Relaxed structures: La3Sc3Tl2C2

Biaxial strain was applied to La3Sc3Tl2C2 in the (001) plane. Positive strain is tensile. The atoms and the rest of the lattice relaxed, so that the only stress is the imposed one.

La3Sc3Tl2C2 (P-4m2), -3% biaxial strain in the (001) plane, relaxed in PBEsol (VASP):
{"group": "P-4m2", "cell": {"a": 4.659, "c": 9.998}, "sites": [["C", "2f", 0.5, 0.5, 0.2193], ["La", "1c", 0.5, 0.5, 0.5], ["La", "2g", 0, 0.5, 0.2646], ["Sc", "1b", 0.5, 0.5, 0], ["Sc", "2g", 0, 0.5, 0.781], ["Tl", "1a", 0, 0, 0], ["Tl", "1d", 0, 0, 0.5]]}

La3Sc3Tl2C2 (P-4m2), -1.5% biaxial strain in the (001) plane, relaxed in PBEsol (VASP):
{"group": "P-4m2", "cell": {"a": 4.731, "c": 9.902}, "sites": [["C", "2f", 0.5, 0.5, 0.2211], ["La", "1c", 0.5, 0.5, 0.5], ["La", "2g", 0, 0.5, 0.2626], ["Sc", "1b", 0.5, 0.5, 0], ["Sc", "2g", 0, 0.5, 0.7799], ["Tl", "1a", 0, 0, 0], ["Tl", "1d", 0, 0, 0.5]]}

La3Sc3Tl2C2 (P-4m2), +1.5% biaxial strain in the (001) plane, relaxed in PBEsol (VASP):
{"group": "P-4m2", "cell": {"a": 4.875, "c": 9.739}, "sites": [["C", "2f", 0.5, 0.5, 0.2245], ["La", "1c", 0.5, 0.5, 0.5], ["La", "2g", 0, 0.5, 0.2581], ["Sc", "1b", 0.5, 0.5, 0], ["Sc", "2g", 0, 0.5, 0.7774], ["Tl", "1a", 0, 0, 0], ["Tl", "1d", 0, 0, 0.5]]}

La3Sc3Tl2C2 (P-4m2), +3% biaxial strain in the (001) plane, relaxed in PBEsol (VASP):
{"group": "P-4m2", "cell": {"a": 4.947, "c": 9.664}, "sites": [["C", "2f", 0.5, 0.5, 0.2262], ["La", "1c", 0.5, 0.5, 0.5], ["La", "2g", 0, 0.5, 0.2552], ["Sc", "1b", 0.5, 0.5, 0], ["Sc", "2g", 0, 0.5, 0.7761], ["Tl", "1a", 0, 0, 0], ["Tl", "1d", 0, 0, 0.5]]}

La3Sc3Tl2C2 (P-4m2), +3% biaxial strain in the (001) plane, other dimensions held, relaxed in PBEsol (VASP):
{"group": "P-4m2", "cell": {"a": 4.947, "c": 9.817}, "sites": [["C", "2f", 0.5, 0.5, 0.2247], ["La", "1c", 0.5, 0.5, 0.5], ["La", "2g", 0, 0.5, 0.2543], ["Sc", "1b", 0.5, 0.5, 0], ["Sc", "2g", 0, 0.5, 0.7773], ["Tl", "1a", 0, 0, 0], ["Tl", "1d", 0, 0, 0.5]]}
